Trigonal Zn2Al3CrS8 from first principles

This crystal was modelled from ZnCr2S4 (Fd-3m) by replacing 75% of the Cr by Al in an ordered pattern.

We optimised the atoms and lattice with plane-wave PBE, keeping the symmetry. We then ran r2SCAN+rVV10 on the result. For comparison we relaxed it with the machine-learned potential PET-OMat-S.

Computing times, on virtual CPUs of a shared Intel Xeon (Granite Rapids) server
Method | k-points | One run
PBE | 4×4×4 | 2.5 min on 1 CPU
r2SCAN+rVV10 | 4×4×4 | 2.7 min on 2 CPUs
PET-OMat-S | n/a | under 1 s on 1 CPU
One run is the wall time to compute the 14-atom cell from scratch, at fixed geometry with those k-points, plus any analysis of its bands, orbitals and charges, which differs between methods.

The formation energy's elemental references include the S8 molecule. In PBE, the valence edge lies off the points of symmetry and was only roughly located, which at times puts the hole mass 10% or more off. Bulk Zn2Al3CrS8 was computed with parallel spins. At its relaxed geometry under PBE, the lower of two antiparallel starts ends within 15 meV per magnetic atom, so the true order is left open.

The crystal is trigonal, R-3m (No. 166, hexagonal axes), with a = 7.118 Å, c = 17.458 Å. Its sites are S 18h (0.1801, 0.3601, 0.0804), 6c (0, 0, 0.2598); Al 9e (0, 1/2, 0); Cr 3b (0, 0, 1/2); Zn 6c (0, 0, 0.1255). Al has 6 S at 2.42 Å; Zn has 4 S at 2.34 to 2.36 Å; Cr has 6 S at 2.42 Å.

Property | Method and value
Band gap (eV) | PBE gives 1.40, r2SCAN+rVV10 gives 1.80
Formation energy (eV/atom) | PBE gives −0.971, PET-OMat-S gives −0.964
Spin moment per atom (μB) | PBE gives 0.21, r2SCAN+rVV10 gives 0.21
Volume per atom (Å³) | PBE gives 18.24, PET-OMat-S gives 18.22
Bulk modulus (GPa) | PBE gives 86, PET-OMat-S gives 86
Harmonic-mean hole mass (m_e) | PBE gives 1.34
Shear modulus (GPa) | PBE gives 45, PET-OMat-S gives 42
Debye temperature from elasticity (K) | PBE gives 461, PET-OMat-S gives 443

In PBE the valence edge is mainly S p and Cr d; the conduction edge is mainly Cr d.

At 0 K, PBE finds no imaginary vibration at the zone centre.